Monoclinic Hf2TiVN4 from first principles

The starting structure is that of TiN (Fm-3m), with 1/2 of the Ti replaced by Hf and 1/4 of the Ti replaced by V in one ordered arrangement.

Method
We optimised the atoms and lattice with plane-wave PBE, keeping the symmetry. For comparison we relaxed it with the machine-learned potential MACE-MPA-0.

Computing times, on virtual CPUs of a shared Intel Xeon (Granite Rapids) server
Method | k-points | One run
PBE | 6×6×6 | 1.8 min on 8 CPUs
HSEsol | 3×3×3 | 4.1 min on 8 CPUs
MACE-MPA-0 | n/a | under 1 s on 1 CPU
One run is the wall time to compute the 16-atom cell from scratch, at fixed geometry with those k-points, plus any analysis of its bands, orbitals and charges, which differs between methods.

The density of states is a broadened average over interpolated bands, and can be 20% or more from the value at the Fermi level itself. Bulk Hf2TiVN4 was computed with one antiparallel order, which can lower its symmetry. At its relaxed geometry under PBE, the parallel order ends about 30 meV per magnetic atom higher, and no other order was tried.

Structure
The crystal is monoclinic (P2/m). Its 16-atom cell in fractional coordinates:
a, b, c = 6.172, 6.172, 6.172 Å; α, β, γ = 119.08°, 119.08°, 60.97°
N 0.7536 0.7536 0.2485
N 0.2524 0.7524 0.7462
N 0.2476 0.7476 0.2538
N 0.2464 0.2464 0.7515
N 0.2536 0.2536 0.2485
N 0.7524 0.2524 0.7462
N 0.7476 0.2476 0.2538
N 0.7464 0.7464 0.7515
Ti 0 0 0.5
Ti 0.5 0.5 0.5
V 0.5 0 0
V 0 0.5 0
Hf 0 0 0
Hf 0 0.5 0.5
Hf 0.5 0.5 0
Hf 0.5 0 0.5

Properties
Property | PBE | MACE-MPA-0
Formation energy (eV/atom) | −1.480 | −1.588
Volume per atom (Å³) | 10.61 | 10.50
Bulk modulus (GPa) | n/a | 233
Density of states within 0.4 eV of E_F (states/eV per atom) | 0.37 | n/a

It has no band gap in PBE, and the states at the Fermi level are mainly V d and Ti d.

Stability
At 0 K, MACE-MPA-0 finds no imaginary vibration at the zone centre.